Relaxed structures from a DFT study of Si on O's site in HfO2 (P42/nmc)

They can include metastable forms and reference structures, such as a clean host or a free molecule. Learned potentials proposed many of the starting structures, and made any amorphous part.

A periodic cell (Hf48O95Si, charge -2), relaxed in r2SCAN:
144
Lattice="0 -7.1528 10.4038 7.1528 -10.7293 0 7.1528 10.7293 0" pbc="T T T"
O 4.426 -6.29 0.31
O 8.162 -6.297 0.258
O 4.588 -2.749 0.338
O 8.163 -2.749 0.333
O 11.555 0.901 0.297
O 8.135 4.502 0.263
O 8.164 8.091 0.269
O 11.58 -2.754 0.389
Si 1.5 0.827 0.364
O 8.085 0.811 0.353
O 4.943 0.944 0.373
O 4.798 4.47 0.382
Hf 4.301 -0.818 1.149
Hf 11.486 -0.889 1.237
Hf 7.919 2.698 1.218
Hf 4.342 -4.487 1.336
Hf 7.931 -4.504 1.304
Hf 4.294 2.653 1.266
Hf 11.458 2.665 1.304
Hf 7.938 6.265 1.252
Hf 7.791 -7.861 1.433
Hf 11.519 -4.534 1.394
Hf 7.87 -0.953 1.366
Hf 0.658 -1.124 1.558
O 2.648 -1.321 2.247
O 6.174 -4.689 2.26
O 2.539 -4.59 2.273
O 9.694 -4.607 2.338
O 9.741 -1.068 2.289
O 6.045 -1.048 2.326
O 9.687 2.51 2.261
O 6.152 2.578 2.273
O 6.215 6.147 2.302
O 6.071 -8.147 2.432
O 9.699 -7.918 2.358
O 13.147 -1.085 2.453
O 7.932 4.331 2.799
O 4.317 -6.37 2.874
O 7.897 -2.788 2.876
O 7.879 0.648 2.93
O 4.249 0.831 2.851
O 11.474 0.789 2.875
O 4.384 4.458 2.935
O 7.902 -6.312 2.973
O 4.4 -3.049 2.989
O 11.5 -2.982 3.024
O 0.747 -2.805 2.957
O 7.896 -10.105 3.106
Hf 2.514 -6.271 3.84
Hf 6.053 0.875 3.838
Hf 6.044 -9.85 3.934
Hf 6.078 -6.272 3.907
Hf 9.732 -6.259 3.91
Hf 2.608 -2.696 3.892
Hf 6.123 -2.658 3.91
Hf 9.689 -2.716 3.88
Hf 9.671 0.853 3.873
Hf 6.192 4.449 3.864
Hf 13.254 -2.691 4.005
Hf 2.529 0.931 3.985
O 2.574 -4.514 4.849
O 9.66 2.651 4.774
O 9.745 -8.021 4.938
O 6.155 -4.485 4.864
O 13.385 -4.521 4.939
O 9.832 -0.952 4.894
O 2.633 -0.899 4.884
O 6.122 -0.882 4.896
O 6.221 2.632 4.887
O 6.2 -11.599 4.987
O 6.238 -8.073 4.974
O 9.791 -4.463 4.955
O 4.462 -6.295 5.447
O 7.984 4.455 5.365
O 4.428 -9.806 5.476
O 11.622 -6.283 5.512
O 8.013 -6.229 5.545
O 0.85 -2.663 5.498
O 4.415 -2.664 5.51
O 8.005 -2.675 5.457
O 8.067 0.838 5.498
O 4.411 0.927 5.496
O 8.122 -9.813 5.626
O 11.701 -2.698 5.585
Hf 0.917 -4.497 6.416
Hf 4.616 -4.485 6.433
Hf 8.106 2.667 6.407
Hf 8.128 -11.628 6.521
Hf 4.664 -8.05 6.519
Hf 11.716 -8.041 6.543
Hf 8.156 -4.452 6.534
Hf 11.708 -4.522 6.54
Hf 4.559 -0.88 6.53
Hf 8.159 -0.923 6.5
Hf 11.723 -0.884 6.534
Hf 8.152 -8.008 6.567
O 2.783 -7.889 7.292
O 2.763 -4.45 7.374
O 6.345 -4.185 7.409
O 6.355 -11.615 7.543
O 9.89 -11.589 7.523
O 9.931 -7.956 7.518
O 9.924 -4.432 7.545
O 13.474 -4.358 7.535
O 6.375 -0.77 7.472
O 9.912 -0.779 7.496
O 6.338 2.654 7.526
O 6.374 -8.086 7.597
O 0.914 -6.206 7.843
O 4.59 -9.863 8.033
O 4.755 -6.159 7.966
O 8.134 -13.415 8.076
O 8.125 -6.2 8.105
O 11.757 -6.209 8.106
O 8.176 -2.575 8.065
O 11.682 -2.585 8.132
O 4.563 -2.49 8.087
O 4.538 0.899 8.124
O 8.19 1.054 8.092
O 8.155 -9.818 8.171
Hf 2.807 -6.216 8.699
Hf 2.774 -2.681 9.032
Hf 6.337 -13.453 9.067
Hf 2.82 -9.852 9.077
Hf 6.347 -9.898 9.116
Hf 9.969 -6.28 9.089
Hf 6.35 -2.659 9.081
Hf 9.913 -2.686 9.147
Hf 6.386 0.94 9.055
Hf 9.931 -9.918 9.185
Hf 6.384 -6.349 9.209
Hf 13.658 -6.28 9.202
O 3.397 -8.033 9.692
O 3.299 -4.414 9.827
O 6.593 -4.459 9.949
O 6.448 -0.819 10.047
O 6.388 -11.687 10.1
O 9.984 -11.719 10.146
O 9.948 -8.075 10.062
O 9.842 -4.483 10.105
O 9.937 -0.871 10.094
O 6.245 -15.182 10.187
O 6.415 -8.157 10.153
O 13.305 -8.087 10.192

A periodic cell (Hf48O95Si), relaxed in r2SCAN:
144
Lattice="0 -7.1528 10.4038 7.1528 -10.7293 0 7.1528 10.7293 0" pbc="T T T"
O 8.305 -5.911 0.204
O 4.677 0.804 0.167
O 8.196 7.724 0.176
O 4.529 -2.587 0.305
O 8.283 -2.64 0.301
O 8.261 0.881 0.328
O 4.551 4.348 0.348
O 8.243 4.388 0.319
O 4.722 -6.296 0.36
O 11.948 0.898 0.366
O 12.062 -2.648 0.467
Hf 7.815 -7.498 1.346
Hf 11.585 -4.556 1.29
Hf 4.403 -4.439 1.264
Hf 0.695 -1.343 1.29
Hf 7.884 -0.874 1.337
Si 1.624 0.969 1.318
Hf 4.145 2.511 1.274
Hf 7.933 -4.283 1.404
Hf 11.564 -0.895 1.383
Hf 4.158 -0.836 1.356
Hf 7.866 2.626 1.363
Hf 11.534 2.67 1.352
Hf 7.928 6.083 1.382
O 9.715 -7.529 2.306
O 2.602 -4.515 2.27
O 6.145 -4.323 2.337
O 9.784 -4.251 2.268
O 6.077 -0.814 2.263
O 9.743 -0.821 2.308
O 9.743 2.641 2.308
O 6.045 2.662 2.294
O 6.17 -7.968 2.408
O 2.478 -1.174 2.436
O 13.405 -0.799 2.373
O 6.192 6.206 2.377
O 4.375 -6.25 2.899
O 7.907 -6 2.936
O 0.748 -2.846 2.891
O 4.353 -2.688 2.918
O 7.921 -2.561 2.888
O 4.295 0.899 2.913
O 7.909 0.92 2.876
O 11.572 0.905 2.918
O 7.936 4.386 2.925
O 8.143 -9.702 3.015
O 11.53 -6.004 2.993
O 11.579 -2.524 2.981
Hf 6.217 -9.878 3.902
Hf 2.601 -6.308 3.911
Hf 2.557 -2.747 3.9
Hf 6.103 -2.687 3.913
Hf 9.741 -2.662 3.869
Hf 6.115 0.903 3.868
Hf 9.729 0.874 3.856
Hf 6.104 4.466 3.921
Hf 6.123 -6.288 3.952
Hf 9.744 -6.245 3.954
Hf 13.312 -2.741 3.999
Hf 2.646 0.816 4.155
O 6.354 -11.654 4.94
O 6.345 -8.074 4.935
O 9.802 -8.042 4.942
O 2.765 -4.533 4.879
O 6.255 -4.471 4.92
O 9.799 -4.399 4.923
O 6.205 -0.854 4.905
O 9.868 -0.882 4.912
O 9.914 2.633 4.901
O 6.183 2.661 4.925
O 13.379 -4.533 4.989
O 2.685 -1.005 5.012
O 4.605 -9.874 5.479
O 4.546 -6.308 5.471
O 11.555 -6.269 5.534
O 8.072 -6.242 5.511
O 0.901 -2.771 5.499
O 4.548 -2.695 5.508
O 11.695 -2.696 5.543
O 8.024 -2.639 5.484
O 4.399 0.881 5.539
O 8.077 0.903 5.451
O 8.115 -9.883 5.569
O 8.129 4.438 5.574
Hf 8.043 -11.703 6.539
Hf 4.488 -8.098 6.476
Hf 8.05 -8.036 6.499
Hf 4.504 -4.508 6.463
Hf 11.626 -4.485 6.548
Hf 8.057 -4.429 6.474
Hf 4.497 -0.943 6.537
Hf 8.04 -0.87 6.487
Hf 11.615 -0.904 6.507
Hf 8.064 2.632 6.533
Hf 11.653 -8.041 6.566
Hf 0.908 -4.518 6.598
O 2.741 -4.458 7.449
O 6.242 -11.673 7.542
O 9.854 -11.61 7.54
O 6.264 -8.061 7.511
O 9.826 -8.099 7.54
O 2.714 -7.986 7.49
O 6.284 -4.468 7.513
O 9.815 -4.438 7.522
O 9.82 -0.859 7.485
O 6.284 -0.829 7.537
O 6.296 2.864 7.496
O 13.402 -4.507 7.569
O 4.476 -9.83 8.049
O 4.547 -6.253 8.003
O 8.055 0.959 8.047
O 8.072 -13.413 8.081
O 8.03 -9.898 8.115
O 8.093 -6.297 8.08
O 11.61 -6.254 8.122
O 8.05 -2.659 8.1
O 11.625 -2.703 8.105
O 4.526 -2.642 8.069
O 4.538 0.976 8.139
O 0.972 -6.155 8.3
Hf 6.239 -13.341 9.095
Hf 2.689 -9.917 9.081
Hf 6.231 -9.809 9.084
Hf 9.823 -9.801 9.062
Hf 2.839 -6.299 9.063
Hf 6.296 -6.298 9.069
Hf 9.829 -6.299 9.125
Hf 13.406 -6.243 9.138
Hf 6.258 -2.778 9.106
Hf 9.829 -2.764 9.098
Hf 2.737 -2.603 9.097
Hf 6.275 0.779 9.162
O 10.29 -11.526 10.017
O 6.566 -8.067 10.043
O 2.867 -4.452 9.954
O 10.172 -0.973 10.012
O 6.632 2.656 10.037
O 6.59 -15.117 10.106
O 6.295 -11.547 10.145
O 2.71 -8.12 10.061
O 10.168 -8.06 10.102
O 6.505 -4.529 10.077
O 10.119 -4.518 10.084
O 6.311 -1.037 10.151

A periodic cell (Hf48O95Si, charge +2), relaxed in r2SCAN:
144
Lattice="0 -7.1528 10.4038 7.1528 -10.7293 0 7.1528 10.7293 0" pbc="T T T"
O 7.88 -6.024 0.21
O 11.514 0.988 0.174
O 8.048 -2.581 0.286
O 4.279 -2.511 0.292
O 4.343 0.923 0.284
O 8.127 0.953 0.335
O 4.42 4.404 0.287
O 8.003 4.52 0.27
O 8.025 7.921 0.281
O 4.756 -6.276 0.391
O 11.469 -2.702 0.382
Si 7.037 -9.444 0.9
Hf 4.568 -4.337 1.221
Hf 11.744 -0.818 1.166
Hf 8.427 -7.565 1.35
Hf 11.687 -4.486 1.343
Hf 8.098 -4.303 1.31
Hf 4.638 2.683 1.341
Hf 8.138 2.762 1.3
Hf 4.627 -0.807 1.371
Hf 8.235 -0.824 1.357
Hf 11.62 2.726 1.351
Hf 8.211 6.211 1.386
Hf 1.007 -1.1 1.461
O 6.469 -8.366 2.133
O 9.823 -4.809 2.228
O 13.378 -1.378 2.227
O 2.863 -4.664 2.333
O 6.313 -4.537 2.336
O 6.399 -0.965 2.328
O 6.395 2.564 2.324
O 6.396 6.183 2.32
O 2.828 -0.974 2.358
O 10.009 -1.007 2.35
O 2.859 2.616 2.395
O 9.877 2.588 2.356
O 11.748 0.823 2.844
O 1.062 -2.776 2.889
O 8.169 -2.767 2.897
O 4.584 -2.738 2.874
O 8.184 0.747 2.944
O 4.584 0.812 2.893
O 4.611 4.402 2.878
O 8.161 4.403 2.909
O 8.059 -10.234 3.001
O 4.621 -6.595 2.991
O 8.06 -6.393 3.022
O 11.61 -3.116 3.048
Hf 2.821 -6.273 3.944
Hf 9.969 -6.223 3.907
Hf 13.473 -2.748 3.86
Hf 6.368 -2.627 3.896
Hf 2.765 0.861 3.888
Hf 6.394 0.918 3.923
Hf 9.989 0.903 3.9
Hf 6.371 4.496 3.919
Hf 6.328 -9.852 4.018
Hf 6.325 -6.158 4.034
Hf 2.837 -2.667 3.964
Hf 9.918 -2.619 4.004
O 6.249 -11.708 4.902
O 9.763 -8.057 4.915
O 6.325 -8.036 4.876
O 2.805 -4.485 4.909
O 9.781 -4.469 4.934
O 2.682 -0.889 4.945
O 6.266 -0.875 4.934
O 6.249 2.702 4.872
O 13.424 -4.5 4.963
O 6.277 -4.373 4.975
O 9.878 -0.825 4.973
O 9.918 2.655 4.971
O 11.544 -6.247 5.428
O 7.967 -9.867 5.533
O 4.567 -9.84 5.497
O 4.54 -6.246 5.529
O 0.923 -2.733 5.481
O 4.452 -2.645 5.493
O 8.079 -2.619 5.488
O 4.413 0.898 5.453
O 7.999 0.937 5.514
O 8.093 4.471 5.534
O 7.964 -6.216 5.576
O 11.535 -2.672 5.57
Hf 11.498 -8.041 6.431
Hf 8.001 -11.664 6.493
Hf 4.441 -8.047 6.525
Hf 8.032 -8.046 6.481
Hf 11.52 -4.475 6.497
Hf 4.43 -4.433 6.511
Hf 8 -4.411 6.514
Hf 4.423 -0.851 6.506
Hf 8 -0.844 6.516
Hf 8.031 2.699 6.548
Hf 0.807 -4.461 6.558
Hf 11.591 -0.885 6.563
O 6.167 2.774 7.384
O 6.236 -11.745 7.537
O 9.788 -11.743 7.5
O 9.777 -8.227 7.495
O 6.251 -8.081 7.519
O 2.652 -4.579 7.508
O 13.294 -4.589 7.509
O 6.222 -0.9 7.527
O 2.678 -8.063 7.578
O 6.233 -4.505 7.556
O 9.762 -4.403 7.571
O 9.777 -0.895 7.557
O 11.395 -6.309 7.949
O 7.992 -13.542 8.083
O 8.005 -9.939 8.118
O 4.433 -9.85 8.097
O 4.465 -6.308 8.098
O 8.04 -6.3 8.129
O 4.435 -2.746 8.072
O 7.961 -2.662 8.083
O 4.429 0.804 8.071
O 7.987 0.932 8.094
O 0.834 -6.324 8.228
O 11.581 -2.691 8.167
Hf 13.184 -6.391 8.849
Hf 2.649 -2.593 9.047
Hf 9.744 -2.605 9.04
Hf 9.815 -9.777 9.122
Hf 6.247 -9.709 9.068
Hf 2.697 -6.19 9.089
Hf 6.249 -6.229 9.073
Hf 6.18 -2.703 9.125
Hf 6.2 0.767 9.084
Hf 6.223 -13.326 9.155
Hf 2.625 -9.75 9.16
Hf 9.767 -6.137 9.19
O 13.1 -8.157 9.896
O 6.441 -15.425 10.078
O 9.785 -11.601 10.085
O 6.099 -11.456 10.091
O 6.203 -7.969 10.141
O 9.822 -7.983 10.119
O 2.275 -7.917 10.148
O 2.51 -4.398 10.111
O 6.065 -0.937 10.125
O 6.252 -4.488 10.156
O 9.848 -4.324 10.191
O 9.935 -0.901 10.151

A periodic cell (Hf48O95Si, charge +4), relaxed in r2SCAN:
144
Lattice="0 -7.1528 10.4038 7.1528 -10.7293 0 7.1528 10.7293 0" pbc="T T T"
O 8.248 -5.978 0.241
O 4.444 0.866 0.225
O 8.081 0.86 0.241
O 8.183 7.773 0.245
O 4.308 -2.616 0.298
O 8.246 -2.621 0.32
O 4.369 4.354 0.264
O 8.169 4.364 0.302
O 4.682 -6.317 0.358
O 11.88 -2.633 0.382
O 12.213 0.904 0.446
Hf 8.157 -7.726 1.214
Hf 11.567 -4.553 1.231
Hf 0.979 -1.208 1.197
Si 6.555 -9.81 1.29
Hf 4.393 -4.433 1.258
Hf 4.386 -0.882 1.339
Hf 7.9 -0.88 1.347
Hf 4.398 2.622 1.308
Hf 7.897 2.607 1.329
Hf 7.931 -4.312 1.428
Hf 11.438 -0.964 1.425
Hf 11.414 2.753 1.439
Hf 7.944 6.074 1.394
O 6.252 -8.365 2.122
O 13.42 -0.518 2.152
O 2.64 -4.596 2.316
O 9.808 -4.334 2.289
O 2.635 -0.895 2.347
O 6.154 2.713 2.337
O 9.824 -7.996 2.355
O 6.143 -4.483 2.414
O 6.151 -0.929 2.363
O 9.671 -0.903 2.372
O 9.65 2.694 2.388
O 6.169 6.294 2.383
O 7.941 -6.279 2.816
O 0.784 -2.619 2.831
O 4.458 -6.482 2.937
O 4.361 -2.7 2.883
O 7.927 -2.691 2.927
O 4.397 0.894 2.867
O 7.906 0.892 2.858
O 11.485 0.916 2.937
O 4.375 4.544 2.872
O 7.929 4.499 2.937
O 7.99 -9.77 3.034
O 11.627 -2.415 2.963
Hf 9.764 -6.259 3.935
Hf 2.587 -2.637 3.94
Hf 6.117 -2.605 3.921
Hf 9.772 -2.639 3.943
Hf 2.603 0.906 3.914
Hf 9.7 0.92 3.911
Hf 6.118 4.454 3.905
Hf 2.606 -6.248 3.956
Hf 6.193 -6.108 4.006
Hf 13.355 -2.807 4.002
Hf 6.148 0.922 3.954
Hf 6.211 -9.843 4.112
O 6.213 -11.707 4.913
O 6.206 -7.962 4.889
O 9.675 -8.047 4.943
O 9.735 -4.452 4.902
O 2.655 -4.439 4.927
O 2.513 -0.868 4.934
O 6.133 2.699 4.919
O 13.337 -4.549 4.978
O 6.222 -4.351 4.997
O 6.199 -0.851 4.974
O 9.856 -0.83 4.963
O 9.895 2.663 4.974
O 11.478 -6.272 5.484
O 4.472 -6.173 5.482
O 7.959 -6.194 5.452
O 0.837 -2.743 5.464
O 11.569 -2.73 5.518
O 4.391 -2.605 5.47
O 8.086 -2.6 5.505
O 4.384 0.904 5.497
O 8.008 0.94 5.463
O 8.131 4.444 5.524
O 4.595 -9.837 5.565
O 7.847 -9.839 5.592
Hf 8.055 -11.673 6.52
Hf 4.507 -8 6.465
Hf 8.036 -8.006 6.473
Hf 11.636 -8.044 6.529
Hf 0.957 -4.497 6.545
Hf 11.628 -4.5 6.538
Hf 4.505 -4.383 6.512
Hf 8.054 -4.389 6.48
Hf 11.631 -0.904 6.518
Hf 8.082 -0.83 6.528
Hf 4.509 -0.856 6.559
Hf 8.129 2.682 6.573
O 9.851 -11.66 7.519
O 6.266 -8.091 7.539
O 13.432 -4.625 7.473
O 6.284 -4.414 7.545
O 6.282 2.83 7.453
O 6.262 -11.648 7.569
O 2.769 -8.04 7.572
O 9.805 -8.037 7.551
O 2.744 -4.458 7.566
O 9.811 -4.508 7.552
O 6.294 -0.882 7.577
O 9.85 -0.891 7.55
O 4.562 -6.25 8.031
O 8.004 -6.282 8.028
O 8.057 -13.418 8.054
O 4.489 -9.887 8.11
O 8.095 -9.872 8.137
O 1.009 -6.268 8.141
O 11.592 -6.273 8.13
O 11.673 -2.774 8.117
O 4.514 -2.671 8.069
O 8.094 -2.695 8.112
O 8.069 0.92 8.061
O 4.533 0.951 8.098
Hf 13.458 -6.254 8.937
Hf 6.281 -9.822 9.033
Hf 2.824 -6.273 9.027
Hf 9.758 -6.275 9.004
Hf 6.289 -13.323 9.144
Hf 2.716 -9.92 9.103
Hf 9.873 -9.758 9.109
Hf 6.285 -6.304 9.111
Hf 6.294 -2.754 9.067
Hf 9.88 -2.779 9.115
Hf 2.71 -2.618 9.075
Hf 6.295 0.797 9.163
O 6.725 -15.133 9.966
O 10.186 -11.537 10.008
O 6.696 2.627 9.971
O 6.292 -4.515 10.15
O 10.075 -1.012 10.068
O 6.27 -11.513 10.21
O 6.287 -8.084 10.161
O 2.48 -7.976 10.162
O 10.124 -7.939 10.159
O 2.5 -4.567 10.17
O 10.082 -4.602 10.176
O 6.26 -1.028 10.188

A periodic cell (Hf48O95Si, charge -1, atomic moments summing to 0.7 μB), relaxed in r2SCAN:
144
Lattice="0 -7.1528 10.4038 7.1528 -10.7293 0 7.1528 10.7293 0" pbc="T T T"
O 4.72 -6.325 0.333
O 8.249 -6.144 0.259
O 4.534 -2.677 0.346
O 8.278 -2.665 0.344
O 4.993 0.921 0.327
O 8.172 0.852 0.305
O 8.225 4.433 0.297
O 11.885 -2.658 0.357
O 11.865 0.876 0.353
O 4.833 4.522 0.424
O 8.42 7.988 0.351
Si 1.878 0.884 0.752
Hf 4.19 -0.747 1.181
Hf 4.284 2.628 1.211
Hf 4.377 -4.476 1.322
Hf 7.946 -4.401 1.327
Hf 11.49 -0.903 1.346
Hf 7.854 2.665 1.302
Hf 11.493 2.655 1.337
Hf 7.952 6.193 1.296
Hf 7.855 -7.727 1.427
Hf 11.539 -4.464 1.393
Hf 7.819 -0.906 1.362
Hf 0.705 -1.194 1.484
O 9.796 -7.582 2.269
O 2.569 -4.601 2.266
O 6.195 -4.553 2.303
O 9.711 -4.4 2.34
O 5.998 -0.961 2.302
O 9.696 -0.885 2.298
O 9.687 2.601 2.253
O 6.09 2.696 2.316
O 6.225 6.377 2.308
O 6.125 -8.055 2.409
O 13.256 -0.899 2.431
O 2.663 -1.188 2.47
O 7.891 4.431 2.847
O 4.33 -6.323 2.862
O 11.488 -2.67 2.93
O 7.88 -2.639 2.875
O 7.833 0.828 2.87
O 11.484 0.894 2.894
O 4.259 0.957 2.875
O 7.977 -9.849 3.004
O 7.91 -6.194 2.951
O 11.574 -5.959 3.024
O 4.368 -3.036 2.998
O 0.785 -2.724 2.991
Hf 2.536 -6.259 3.84
Hf 9.655 0.889 3.85
Hf 6.121 -9.831 3.907
Hf 6.09 -6.245 3.892
Hf 9.758 -6.229 3.921
Hf 6.097 -2.665 3.9
Hf 9.682 -2.668 3.882
Hf 6.036 0.895 3.873
Hf 6.162 4.452 3.938
Hf 2.609 -2.7 3.958
Hf 13.272 -2.689 3.968
Hf 2.557 0.824 4.025
O 9.645 2.67 4.798
O 9.713 -8.049 4.877
O 2.492 -4.533 4.865
O 6.188 -4.468 4.911
O 9.745 -4.397 4.939
O 6.061 -0.881 4.887
O 9.783 -0.882 4.905
O 6.101 2.654 4.921
O 6.194 -11.595 4.965
O 6.236 -8.031 4.951
O 13.312 -4.487 4.954
O 2.591 -0.933 5.018
O 4.434 -6.262 5.412
O 4.438 -9.793 5.459
O 8.028 -6.22 5.513
O 0.787 -2.688 5.538
O 4.376 -2.688 5.518
O 11.617 -2.66 5.523
O 7.964 -2.628 5.463
O 4.346 0.904 5.508
O 7.981 0.877 5.473
O 7.889 4.445 5.486
O 8.027 -9.843 5.573
O 11.504 -6.261 5.559
Hf 4.591 -8.031 6.478
Hf 8.079 -8.014 6.481
Hf 11.644 -8.048 6.539
Hf 0.875 -4.493 6.49
Hf 4.58 -4.496 6.457
Hf 8.083 -4.43 6.483
Hf 11.64 -4.448 6.526
Hf 4.498 -0.897 6.54
Hf 8.106 -0.885 6.506
Hf 11.65 -0.849 6.492
Hf 8.08 2.656 6.48
Hf 8.043 -11.643 6.551
O 2.749 -7.785 7.284
O 2.733 -4.462 7.37
O 6.246 -11.638 7.55
O 6.319 -8.071 7.542
O 9.829 -8.036 7.52
O 9.84 -4.428 7.528
O 6.305 -4.248 7.467
O 9.864 -0.807 7.508
O 6.319 -0.715 7.463
O 6.27 2.705 7.535
O 9.832 -11.593 7.56
O 13.394 -4.434 7.555
O 4.511 -9.821 8.018
O 4.707 -6.165 7.957
O 8.078 -13.412 8.095
O 8.064 -9.876 8.145
O 11.661 -6.253 8.139
O 0.907 -6.175 8.102
O 8.098 -6.211 8.064
O 11.634 -2.671 8.104
O 8.109 -2.571 8.071
O 4.545 -2.473 8.1
O 4.488 0.937 8.109
O 8.16 1.064 8.111
Hf 2.828 -6.175 8.782
Hf 2.719 -2.573 9.046
Hf 6.252 -13.417 9.11
Hf 2.769 -9.908 9.137
Hf 6.248 -9.858 9.076
Hf 9.838 -9.832 9.124
Hf 9.851 -6.281 9.096
Hf 13.441 -6.265 9.149
Hf 6.298 -2.664 9.114
Hf 9.847 -2.741 9.098
Hf 6.289 0.933 9.058
Hf 6.365 -6.313 9.157
O 3.235 -8.02 9.713
O 3.289 -4.342 9.779
O 6.575 -4.451 10.002
O 6.59 -0.833 10.018
O 6.551 -15.206 10.131
O 6.394 -11.599 10.11
O 10.117 -11.594 10.127
O 6.506 -8.131 10.082
O 10.093 -8.039 10.076
O 10.056 -4.51 10.085
O 10.113 -0.984 10.065
O 6.585 2.679 10.146

A periodic cell (Hf48O95Si, charge +1, atomic moments summing to 0.8 μB), relaxed in r2SCAN:
144
Lattice="0 -7.1528 10.4038 7.1528 -10.7293 0 7.1528 10.7293 0" pbc="T T T"
O 8.235 -5.874 0.157
O 4.691 0.887 0.193
O 8.183 7.761 0.203
O 8.262 -2.624 0.286
O 4.442 -2.524 0.307
O 8.245 0.885 0.306
O 11.914 0.919 0.32
O 4.53 4.372 0.301
O 8.25 4.427 0.317
O 4.732 -6.28 0.358
O 12.063 -2.62 0.443
Hf 11.589 -4.507 1.241
Hf 7.755 -7.48 1.262
Hf 4.403 -4.389 1.259
Hf 0.754 -1.289 1.283
Hf 7.907 -0.864 1.342
Hf 4.23 2.602 1.333
Hf 7.921 2.645 1.334
Hf 11.528 2.689 1.334
Hf 7.956 -4.259 1.404
Hf 11.57 -0.863 1.365
Hf 4.198 -0.759 1.362
Hf 7.904 6.1 1.394
Si 1.79 1.087 1.483
O 9.591 -7.743 2.257
O 2.59 -4.493 2.276
O 6.165 -4.304 2.307
O 9.815 -4.34 2.276
O 6.102 -0.852 2.288
O 9.765 -0.839 2.306
O 13.421 -0.753 2.323
O 6.13 2.648 2.285
O 9.76 2.648 2.32
O 6.179 -7.995 2.379
O 2.515 -1.153 2.44
O 6.143 6.14 2.393
O 0.718 -2.823 2.842
O 4.386 -6.254 2.903
O 7.902 -6.035 2.875
O 4.36 -2.735 2.933
O 7.969 -2.594 2.895
O 11.596 -2.556 2.945
O 7.951 0.887 2.866
O 11.575 0.899 2.9
O 4.344 4.425 2.896
O 7.95 4.402 2.934
O 4.366 0.908 2.963
O 8.173 -9.79 3.058
Hf 6.214 -9.914 3.891
Hf 2.607 -6.322 3.92
Hf 9.72 -6.29 3.919
Hf 2.545 -2.795 3.863
Hf 6.122 -2.713 3.907
Hf 9.778 -2.684 3.89
Hf 6.192 0.866 3.899
Hf 9.756 0.858 3.866
Hf 6.088 4.41 3.898
Hf 6.132 -6.325 3.951
Hf 13.306 -2.779 3.997
Hf 2.703 0.753 4.201
O 6.35 -11.684 4.917
O 6.367 -8.114 4.917
O 9.816 -8.075 4.919
O 2.787 -4.545 4.898
O 6.291 -4.507 4.899
O 9.83 -4.466 4.891
O 6.258 -0.888 4.926
O 9.881 -0.897 4.911
O 6.2 2.631 4.931
O 9.91 2.62 4.919
O 13.356 -4.567 4.962
O 2.716 -1.08 5.027
O 4.604 -9.892 5.47
O 4.571 -6.335 5.478
O 8.086 -6.281 5.476
O 11.576 -6.299 5.488
O 0.888 -2.812 5.461
O 4.621 -2.726 5.524
O 8.083 -2.677 5.49
O 11.661 -2.716 5.518
O 8.08 0.887 5.456
O 8.157 -9.93 5.582
O 4.408 0.838 5.571
O 8.135 4.422 5.578
Hf 8.057 -11.754 6.522
Hf 4.494 -8.123 6.485
Hf 8.055 -8.08 6.485
Hf 4.519 -4.534 6.465
Hf 8.065 -4.478 6.461
Hf 11.619 -4.524 6.51
Hf 8.047 -0.905 6.492
Hf 11.611 -0.925 6.51
Hf 8.08 2.615 6.54
Hf 11.653 -8.063 6.551
Hf 0.91 -4.543 6.6
Hf 4.506 -0.989 6.554
O 6.257 -11.698 7.521
O 9.853 -11.624 7.548
O 6.272 -8.07 7.505
O 9.829 -8.119 7.519
O 2.728 -7.985 7.52
O 2.753 -4.498 7.481
O 6.301 -4.464 7.506
O 13.387 -4.533 7.532
O 9.821 -4.446 7.511
O 9.829 -0.855 7.49
O 6.297 2.831 7.502
O 6.291 -0.834 7.557
O 4.559 -6.249 8.029
O 8.077 -13.444 8.056
O 8.029 -9.884 8.112
O 4.484 -9.825 8.053
O 8.098 -6.298 8.059
O 11.59 -6.275 8.073
O 4.516 -2.654 8.072
O 11.625 -2.684 8.093
O 8.059 -2.636 8.093
O 8.075 0.97 8.06
O 4.545 0.981 8.154
O 0.959 -6.147 8.287
Hf 9.826 -9.781 9.043
Hf 2.824 -6.239 9.05
Hf 6.233 -13.288 9.08
Hf 2.71 -9.86 9.11
Hf 6.25 -9.764 9.077
Hf 6.312 -6.261 9.082
Hf 9.826 -6.276 9.113
Hf 13.373 -6.232 9.081
Hf 6.271 -2.739 9.09
Hf 9.832 -2.72 9.087
Hf 2.732 -2.599 9.102
Hf 6.296 0.827 9.153
O 10.257 -11.512 10.023
O 2.761 -4.438 10.037
O 10.167 -0.943 10.016
O 6.676 2.719 10.045
O 6.564 -15.127 10.062
O 6.234 -11.499 10.128
O 2.61 -8.029 10.116
O 6.522 -8.038 10.068
O 10.146 -8.044 10.093
O 6.523 -4.484 10.069
O 10.081 -4.492 10.088
O 6.306 -1.006 10.162
